Computed properties of HfV2C2N (P3m1)

HfV2C2N was modelled from HfTi2C2N (P3m1; itself made from TiC by substitution) by replacing Ti by V.

Structure relaxed by r2SCAN in our DFT code. Relaxed separately: PBEsol (our DFT code).

Computing times, on virtual CPUs of a shared Intel Xeon server
Method | k-points | One run
r2SCAN (our DFT code) | 13×13×5 | 86 s on 1 CPU
PBEsol (our DFT code) | 13×13×5 | 54 s on 1 CPU
TPSS (VASP) | 13×13×5 | not given
r2SCAN-L (VASP) | 13×13×5 | not given
HSE06 (our DFT code) | 11×11×4 | 58 s on 4 CPUs
One run is the wall time to compute the 6-atom cell from scratch, at fixed geometry with those k-points, plus any analysis of its bands, orbitals and charges, which differs between methods.

The formation energy's elemental references include diamond-cubic C. The plasma energy is the unscreened one, from the bands' slopes on the Fermi surface, which was sampled on a fine grid of its own, and not on the k-mesh. It is not the plasmon's energy, which is shifted by transitions between bands. Among metals that have been measured, Drude fits to optical data mostly come within 10% of such values for simple and noble metals. They are up to about 40% lower for transition metals and their compounds, and lower still for strongly correlated ones. The mean over directions is a root mean square, and can be far from the value in any one direction: here the values in the basal plane and along c differ by a factor of up to 2.1. Spin-orbit coupling can matter with Hf: in tests on metals with 5d elements, it lowered the plasma energy by 5% typically and 17% at most. The product ρλ of resistivity and mean free path follows from the Fermi surface alone, which was sampled on a fine grid of its own, and not on the k-mesh. It assumes one mean free path λ for all electrons, and gives neither ρ nor λ by itself. The smaller it is, the less resistivity a thin film's or wire's surfaces add. As a guide to real films it is rough: among metals that have been measured, fits to resistivity against thickness match it for some, and are larger for most, at times tenfold. The mean over directions is a harmonic one, and can be far from the value in any one direction: here the values in the basal plane and along c differ by a factor of up to 4.0. Spin-orbit coupling can matter with Hf: in tests on W and Pt, it raised ρλ by 10 to 25%.

Method | Formation energy (eV/atom) | Volume per atom (Å³) | Drude plasma energy (mean over directions), in eV | Resistivity times mean free path, ρλ (mean over directions), in 10⁻¹⁶ Ω m²
r2SCAN | −0.956 | 9.98 | 3.45 | 15.7
PBEsol | −0.894 | 9.77 | 3.45 | 15.2

It has no band gap in r2SCAN, and the states at the Fermi level are mainly V d. It has none in HSE06 either.

At 0 K, PBEsol finds an imaginary vibration in a supercell of 300 atoms, which may only come from too few k-points.

The crystal is trigonal (P3m1). Its primitive cell in extended XYZ format, in Å:
6
Lattice="3.0759 0 0 -1.5379 2.6638 0 0 0 7.3058" pbc="T T T"
C 0 0 3.532
C 1.538 0.888 1.19
N 0 1.776 6.165
V 0 0 0.195
V 0 1.776 2.333
Hf 1.538 0.888 4.851